Hexagonal YPtGe from first principles

This crystal was derived from TbAuGe (P63mc) by replacing Tb by Y, then replacing Au by Pt.

Structure relaxed by PBEsol in our DFT code. Relaxed separately: the machine-learned potential MACE-MPA-0, LDA (GPAW) and BEEF-vdW (VASP).

Computing times, on virtual CPUs of a shared AMD EPYC server
Method | k-points | One run
PBEsol (our DFT code) | 10×10×5 | 34 s on 1 CPU
LDA (GPAW) | 10×10×5 | not given
BEEF-vdW (VASP) | 10×10×5 | not given
r2SCAN (our DFT code) | 10×10×5 | 23 s on 1 CPU
HSE06 (our DFT code) | 8×8×4 | 80 s on 4 CPUs
MACE-MPA-0 | n/a | under 1 s on 1 CPU
One run is the wall time to compute the 6-atom cell from scratch, at fixed geometry with those k-points, plus any analysis of its bands, orbitals and charges, which differs between methods.

A machine-learned potential finds that this structure, once disturbed, distorts and gains at least 53 meV per atom. PBEsol: This metal's phonons change too much with the k-mesh or smearing to give. BEEF-vdW is a GGA with nonlocal correlation for dispersion forces, fitted with surface chemistry in mind. The density of states is a broadened average over interpolated bands, and can be 20% or more from the value at the Fermi level itself.

data_YPtGe
_symmetry_space_group_name_H-M 'P63mc'
_symmetry_Int_Tables_number 186
_cell_length_a 4.355
_cell_length_b 4.355
_cell_length_c 7.036
_cell_angle_alpha 90
_cell_angle_beta 90
_cell_angle_gamma 120
loop_
_atom_site_label
_atom_site_fract_x
_atom_site_fract_y
_atom_site_fract_z
Ge1 0.6667 0.3333 0.2672
Y1 0 0 0.0037
Pt1 0.3333 0.6667 0.2368

Property | Method and value
Formation energy (eV/atom) | PBEsol gives −1.113, MACE-MPA-0 gives −1.107, LDA gives −1.127, BEEF-vdW gives −1.038
Volume per atom (Å³) | PBEsol gives 19.26, MACE-MPA-0 gives 20.13, LDA gives 18.76, BEEF-vdW gives 20.19
Bulk modulus (GPa) | PBEsol gives 115, MACE-MPA-0 gives 109
Density of states at E_F (states/eV per atom) | PBEsol gives 0.52, LDA gives 0.57, BEEF-vdW gives 0.53

It has no band gap in PBEsol. RPA@r2SCAN in the program VASP has no result, as it didn't converge within the allowed steps.

At 0 K, MACE-MPA-0 finds it unstable, with imaginary vibration in a supercell of 24 atoms (down to 35i cm⁻¹). r2SCAN in our DFT code and the hybrid HSE06 in our DFT code relax the crystal into a higher symmetry, or very nearly so.